Relaxed structures: SnSTe

Films of SnSTe with (110) faces were cut to different thicknesses. Each has the bulk's composition, and bare surfaces. Indices refer to the conventional cell of the ordered crystal (Imma). The in-plane lattice was held at the bulk's, and all atoms relaxed.

SnSTe (Imma), relaxed in PBEsol:
{"group": "Imma", "cell": {"a": 7.359, "b": 8.387, "c": 10.669}, "sites": [["S", "8h", 0, 0.0334, 0.7465], ["Sn", "4b", 0, 0, 0.5], ["Sn", "4d", 0.25, 0.25, 0.75], ["Te", "8i", 0.22, 0.25, 0.0252]]}

The (110) surface of SnSTe (Imma), 5.5 Å film, relaxed in PBEsol:
12
Lattice="7.7194 -0.0008 0 -0.3469 7.7116 0 0 0 16.1351" pbc="T T F"
S 7.371 7.614 6.235
Te 3.734 0.376 6.326
S 3.286 4.39 6.695
Sn 1.289 5.981 6.965
Sn 5.45 6.162 6.987
Te 7.119 3.816 7.051
Sn 3.454 0.69 9.148
Te 1.035 2.253 9.084
Sn 3.113 4.237 9.17
S 1.434 6.161 9.441
Te 5.124 6.427 9.81
S 4.819 2.675 9.901

The (110) surface of SnSTe (Imma), 8.3 Å film, relaxed in PBEsol:
18
Lattice="7.7194 -0.0008 0 -0.3469 7.7116 0 0 0 18.9009" pbc="T T F"
Te 3.614 0.469 6.431
Te 7.026 4.168 6.377
S 7.632 0.189 6.506
S 3.276 4.504 6.902
Sn 1.246 6.127 6.948
Sn 5.383 6.334 6.996
Te 1.081 2.299 9.074
Sn 3.334 0.502 9.45
S 5.021 2.521 9.45
Sn 3.161 4.358 9.45
S 1.301 6.194 9.451
Te 5.241 6.416 9.827
Sn 0.939 2.382 11.905
Sn 5.076 2.588 11.953
S 3.046 4.211 11.999
S 6.756 0.813 12.395
Te 3.055 0.535 12.47
Te 7.015 4.546 12.524

The (110) surface of SnSTe (Imma), 8.3 Å film, relaxed in r2SCAN (doubtful: this method may have relaxed the cell to another structure than the given one):
18
Lattice="7.819 0.0064 0 -0.3442 7.8114 0 0 0 18.9009" pbc="T T F"
Te 6.953 4.391 6.224
S 0.16 0.258 6.438
Te 3.713 0.421 6.396
S 3.136 4.41 6.917
Sn 1.29 6.094 6.921
Sn 5.661 6.712 6.929
Te 1.11 2.326 9.194
S 1.361 6.286 9.425
Sn 3.378 0.511 9.45
S 5.051 2.548 9.476
Sn 3.206 4.417 9.45
Te 5.302 6.509 9.707
Sn 0.751 2.122 11.972
Sn 5.121 2.74 11.979
S 3.276 4.424 11.984
Te 3.042 0.602 12.505
S 6.596 0.765 12.462
Te 7.278 4.45 12.677

The (110) surface of SnSTe (Imma), 11.1 Å film, relaxed in PBEsol:
24
Lattice="7.7194 -0.0008 0 -0.3469 7.7116 0 0 0 21.6668" pbc="T T F"
Te 6.934 4.264 6.225
Te 3.496 0.486 6.384
S 7.535 0.276 6.641
S 3.196 4.518 6.944
Sn 1.155 6.164 6.931
Sn 5.284 6.378 6.951
Te 0.935 2.374 9.263
S 1.198 6.221 9.426
Sn 3.171 0.584 9.452
Sn 3.055 4.364 9.485
S 4.891 2.54 9.566
Te 5.064 6.492 9.768
Te 6.962 4.677 11.899
S 3.021 4.328 12.101
S 6.864 0.803 12.24
Sn 1.145 2.521 12.215
Sn 4.927 2.575 12.182
Te 3.033 0.368 12.404
Sn 6.809 0.757 14.736
S 5.074 2.723 14.723
Sn 6.838 4.892 14.716
S 0.642 6.867 15.025
Te 1.032 2.842 15.283
Te 4.652 6.445 15.442

The (110) surface of SnSTe (Imma), 11.1 Å film, relaxed in r2SCAN (doubtful: this method may have relaxed the cell to another structure than the given one):
24
Lattice="7.819 0.0064 0 -0.3442 7.8114 0 0 0 21.6668" pbc="T T F"
Te 6.879 4.443 6.097
Te 3.587 0.424 6.31
S 0.025 0.312 6.528
S 3.069 4.418 6.879
Sn 1.211 6.125 6.861
Sn 5.54 6.712 6.868
Te 0.965 2.384 9.324
Sn 3.208 0.57 9.434
Sn 3.092 4.386 9.402
S 1.252 6.282 9.352
S 4.911 2.557 9.596
Te 5.107 6.55 9.654
Te 7.026 4.715 12.013
S 3.046 4.339 12.071
Sn 1.138 2.55 12.233
Te 3.05 0.39 12.343
S 6.931 0.852 12.315
Sn 4.955 2.605 12.265
Sn 6.777 0.803 14.806
S 4.988 2.584 14.788
Sn 7.169 5.154 14.799
S 0.679 7.169 15.139
Te 0.975 2.921 15.357
Te 4.842 6.39 15.569
